Relaxed structures: NiSi

The outermost plane of Ni on both faces of a (001) film of NiSi was replaced by Hf, Ir or Pt. The film has 16 atoms in its cell. They relaxed, at the in-plane lattice that an earlier step gave it.

A (001) film of NiSi, about 11 Å thick, relaxed in PBEsol (VASP):
16
Lattice="5.0815 0 0 0 3.3755 0 0 0 23.0424" pbc="T T F"
Si 4.134 2.532 6.764
Ni 2.66 0.844 7.125
Ni 0.082 0.844 7.777
Si 1.63 2.532 8.235
Si 3.47 0.844 9.283
Ni 5.042 2.532 9.803
Ni 2.491 2.532 10.485
Si 0.908 0.844 11.038
Si 4.173 2.532 12.005
Ni 2.59 0.844 12.557
Ni 0.04 0.844 13.24
Si 1.611 2.532 13.76
Si 3.451 0.844 14.808
Ni 4.999 2.532 15.265
Ni 2.421 2.532 15.918
Si 0.948 0.844 16.279

A (001) film of NiSi, about 11 Å thick, relaxed in optB88-vdW (CP2K):
16
Lattice="5.0815 0 0 0 3.3755 0 0 0 23.0424" pbc="T T F"
Si 4.11 2.532 6.402
Ni 2.621 0.844 7.016
Ni 0.026 0.844 7.577
Si 1.578 2.532 8.134
Si 3.486 0.844 9.158
Ni 5.048 2.532 9.782
Ni 2.504 2.532 10.416
Si 0.932 0.844 11.045
Si 4.15 2.532 11.997
Ni 2.578 0.844 12.627
Ni 0.034 0.844 13.26
Si 1.596 2.532 13.884
Si 3.503 0.844 14.909
Ni 5.056 2.532 15.465
Ni 2.461 2.532 16.027
Si 0.971 0.844 16.64

A (001) film of NiSi, about 11 Å thick, with Hf for the outermost Ni, relaxed in PBEsol (VASP):
16
Lattice="5.0815 0 0 0 3.3755 0 0 0 22.5188" pbc="T T F"
Si 0.156 2.532 5.927
Hf 2.678 0.844 6.191
Ni 0.122 0.844 7.523
Si 1.68 2.532 8.024
Si 3.429 0.844 8.883
Ni 5.033 2.532 9.543
Ni 2.502 2.532 10.231
Si 0.912 0.844 10.769
Si 4.17 2.532 11.75
Ni 2.58 0.844 12.288
Ni 0.048 0.844 12.976
Si 1.652 2.532 13.636
Si 3.401 0.844 14.495
Ni 4.96 2.532 14.995
Hf 2.403 2.532 16.328
Si 4.926 0.844 16.592

A (001) film of NiSi, about 11 Å thick, with Hf for the outermost Ni, relaxed in optB88-vdW (CP2K):
16
Lattice="5.0815 0 0 0 3.3755 0 0 0 22.5188" pbc="T T F"
Si 0.111 2.532 5.705
Hf 2.657 0.844 6.025
Ni 0.105 0.844 7.364
Si 1.658 2.532 7.91
Si 3.444 0.844 8.774
Ni 5.052 2.532 9.509
Ni 2.515 2.532 10.167
Si 0.926 0.844 10.785
Si 4.155 2.532 11.734
Ni 2.567 0.844 12.352
Ni 0.03 0.844 13.01
Si 1.638 2.532 13.745
Si 3.424 0.844 14.608
Ni 4.977 2.532 15.155
Hf 2.425 2.532 16.493
Si 4.97 0.844 16.814

A (001) film of NiSi, about 11 Å thick, with Ir for the outermost Ni, relaxed in PBEsol (VASP):
16
Lattice="5.0815 0 0 0 3.3755 0 0 0 22.5188" pbc="T T F"
Si 4.242 2.532 6.261
Ir 2.637 0.844 6.701
Ni 0.09 0.844 7.433
Si 1.582 2.532 7.995
Si 3.471 0.844 8.953
Ni 5.022 2.532 9.55
Ni 2.496 2.532 10.208
Si 0.915 0.844 10.773
Si 4.167 2.532 11.745
Ni 2.586 0.844 12.311
Ni 0.059 0.844 12.969
Si 1.61 2.532 13.566
Si 3.5 0.844 14.524
Ni 4.991 2.532 15.086
Ir 2.445 2.532 15.817
Si 0.839 0.844 16.258

A (001) film of NiSi, about 11 Å thick, with Ir for the outermost Ni, relaxed in optB88-vdW (CP2K):
16
Lattice="5.0815 0 0 0 3.3755 0 0 0 22.5188" pbc="T T F"
Si 4.208 2.532 5.968
Ir 2.604 0.844 6.579
Ni 0.055 0.844 7.239
Si 1.541 2.532 7.898
Si 3.492 0.844 8.827
Ni 5.036 2.532 9.524
Ni 2.508 2.532 10.138
Si 0.934 0.844 10.783
Si 4.147 2.532 11.736
Ni 2.573 0.844 12.381
Ni 0.045 0.844 12.995
Si 1.59 2.532 13.692
Si 3.54 0.844 14.621
Ni 5.026 2.532 15.28
Ir 2.478 2.532 15.94
Si 0.873 0.844 16.551

A (001) film of NiSi, about 11 Å thick, with Pt for the outermost Ni, relaxed in PBEsol (VASP):
16
Lattice="5.0815 0 0 0 3.3755 0 0 0 22.5188" pbc="T T F"
Si 4.379 2.532 6.149
Pt 2.652 0.844 6.705
Ni 0.071 0.844 7.466
Si 1.574 2.532 8.002
Si 3.501 0.844 9.013
Ni 5.03 2.532 9.55
Ni 2.492 2.532 10.204
Si 0.914 0.844 10.777
Si 4.168 2.532 11.742
Ni 2.59 0.844 12.315
Ni 0.052 0.844 12.969
Si 1.581 2.532 13.505
Si 3.507 0.844 14.516
Ni 5.01 2.532 15.053
Pt 2.429 2.532 15.814
Si 0.702 0.844 16.37

A (001) film of NiSi, about 11 Å thick, with Pt for the outermost Ni, relaxed in optB88-vdW (CP2K):
16
Lattice="5.0815 0 0 0 3.3755 0 0 0 22.5188" pbc="T T F"
Si 4.374 2.532 5.866
Pt 2.628 0.844 6.573
Ni 0.047 0.844 7.283
Si 1.543 2.532 7.903
Si 3.525 0.844 8.891
Ni 5.045 2.532 9.524
Ni 2.506 2.532 10.123
Si 0.94 0.844 10.788
Si 4.141 2.532 11.73
Ni 2.576 0.844 12.395
Ni 0.037 0.844 12.995
Si 1.557 2.532 13.628
Si 3.539 0.844 14.616
Ni 5.034 2.532 15.235
Pt 2.453 2.532 15.945
Si 0.708 0.844 16.653
